Relaxed structures: BaMnO3

A uniaxial stress strained BaMnO3 along [0001]. Positive strain is tensile. The atoms and the rest of the lattice relaxed, so that the only stress is the imposed one.

BaMnO3 (P63cm), spin-polarized, relaxed in PBEsol (VASP):
{"group": "P6_3cm", "cell": {"a": 9.834, "c": 4.892}, "sites": [["Ba", "6c", 0, 0.3339, 0.7304], ["Mn", "2a", 0, 0, 0.05], ["Mn", "4b", "1/3", "2/3", 0.4252], ["O", "6c", 0, 0.1482, 0.3024], ["O", "12d", 0.1852, 0.5183, 0.1731]]}

BaMnO3 (P63cm), -0.5% uniaxial strain along [0001], spin-polarized, relaxed in PBEsol (VASP):
{"group": "P6_3cm", "cell": {"a": 9.837, "c": 4.868}, "sites": [["Ba", "6c", 0, 0.3339, 0.7288], ["Mn", "2a", 0, 0, 0.045], ["Mn", "4b", "1/3", "2/3", 0.4274], ["O", "6c", 0, 0.1484, 0.2972], ["O", "12d", 0.1849, 0.518, 0.1766]]}

BaMnO3 (P63cm), +0.5% uniaxial strain along [0001], spin-polarized, relaxed in PBEsol (VASP):
{"group": "P6_3cm", "cell": {"a": 9.83, "c": 4.917}, "sites": [["Ba", "6c", 0, 0.3339, 0.732], ["Mn", "2a", 0, 0, 0.0553], ["Mn", "4b", "1/3", "2/3", 0.4221], ["O", "6c", 0, 0.148, 0.3079], ["O", "12d", 0.1855, 0.5184, 0.1697]]}

BaMnO3 (P63cm), +1% uniaxial strain along [0001], spin-polarized, relaxed in PBEsol (VASP):
{"group": "P6_3cm", "cell": {"a": 9.827, "c": 4.941}, "sites": [["Ba", "6c", 0, 0.334, 0.7334], ["Mn", "2a", 0, 0, 0.0618], ["Mn", "4b", "1/3", "2/3", 0.4186], ["O", "6c", 0, 0.1478, 0.3146], ["O", "12d", 0.1857, 0.5186, 0.1658]]}

BaMnO3 (P63cm), +1% uniaxial strain along [0001], other dimensions held, spin-polarized, relaxed in PBEsol (VASP):
{"group": "P6_3cm", "cell": {"a": 9.833, "c": 4.941}, "sites": [["Ba", "6c", 0, 0.334, 0.7335], ["Mn", "2a", 0, 0, 0.0621], ["Mn", "4b", "1/3", "2/3", 0.4183], ["O", "6c", 0, 0.1477, 0.3151], ["O", "12d", 0.1858, 0.5187, 0.1656]]}
